HfVS4 (P-4m2)

This crystal was derived from HfTiS4 (P-4m2; itself made from HfO2 by substitution) by replacing Ti by V.

Method
The geometry is from PBEsol (Quantum ESPRESSO, 80 Ry cutoff) under symmetry constraints. Values from the machine-learned potential PET-OMat-S follow a separate relaxation.

Computing times, on virtual CPUs of a shared server
Method | k-points | One run
PBEsol (Quantum ESPRESSO) | 9×9×6 | 3.8 min on 8 CPUs
PET-OMat-S | n/a | under 1 s on 1 CPU
One run is the wall time to compute the 6-atom cell from scratch, at fixed geometry with those k-points, plus any analysis of its bands, orbitals and charges, which differs between methods.

A machine-learned potential finds that this structure, once disturbed, distorts and gains at least 165 meV per atom. The density of states is a broadened average over interpolated bands, and can be 20% or more from the value at the Fermi level itself. The formation energy's elemental references include the S8 molecule. The spins were started parallel, and another order may lie lower.

Structure
The crystal is tetragonal (P-4m2). Its primitive cell in fractional coordinates:
a, b, c = 4.197, 4.197, 6.108 Å; α, β, γ = 90°, 90°, 90°
S 0 0.5 0.6962
S 0.5 0 0.7774
S 0.5 0 0.3038
S 0 0.5 0.2226
V 0.5 0.5 0.5
Hf 0 0 0

Properties
Property | Method and value
Formation energy (eV/atom) | PBEsol gives −0.920, PET-OMat-S gives −0.857
Spin moment per atom (μB) | PBEsol gives 0.17
Volume per atom (Å³) | PBEsol gives 17.93, PET-OMat-S gives 18.90
Density of states at E_F (states/eV per atom) | PBEsol gives 0.53

It has no band gap in PBEsol, and the states at the Fermi level are mainly V d and S p. Local-orbital vdW-DF in the program SIESTA disagrees on the formation energy, giving −1.161 eV/atom.

Stability
At 0 K, PET-OMat-S finds it unstable, with imaginary vibration at the zone centre (down to 94i cm⁻¹).